Relaxed structures: Sr4As2O

Superlattices of Sr4As2O and Ca4As2O were built with (110) interfaces. Each has n planes of Sr and then n of Ca, and n was varied. Indices refer to the conventional cell of the ordered crystal (I4/mmm). Each stands free: its atoms and lattice relaxed, so the two kinds of layer share one in-plane lattice. The two pure crystals are given unstrained, in the same structure.

Sr2Ca2As2O (I4/mmm), 1 + 1 superlattice, unstable to distortion according to a learned potential, relaxed in PBEsol (VASP):
{"group": "I4/mmm", "cell": {"a": 4.769, "c": 15.488}, "sites": [["As", "4e", 0, 0, 0.3599], ["Ca", "4e", 0, 0, 0.1746], ["O", "2a", 0, 0, 0], ["Sr", "4c", 0, 0.5, 0]]}

Sr2Ca2As2O (Cmm2), 2 + 2 superlattice, relaxed in PBEsol (VASP):
{"group": "Cmm2", "cell": {"a": 6.582, "b": 15.77, "c": 6.623}, "sites": [["As", "4e", 0, 0.1337, 0.4877], ["As", "4e", 0, 0.361, 0.0031], ["Ca", "4d", 0.2498, 0, 0.2491], ["Ca", "4e", 0, 0.172, 0.0171], ["O", "2a", 0, 0, 0.0149], ["O", "2b", 0, 0.5, 0.4834], ["Sr", "4d", 0.2493, 0, 0.7498], ["Sr", "4e", 0, 0.327, 0.4939]]}
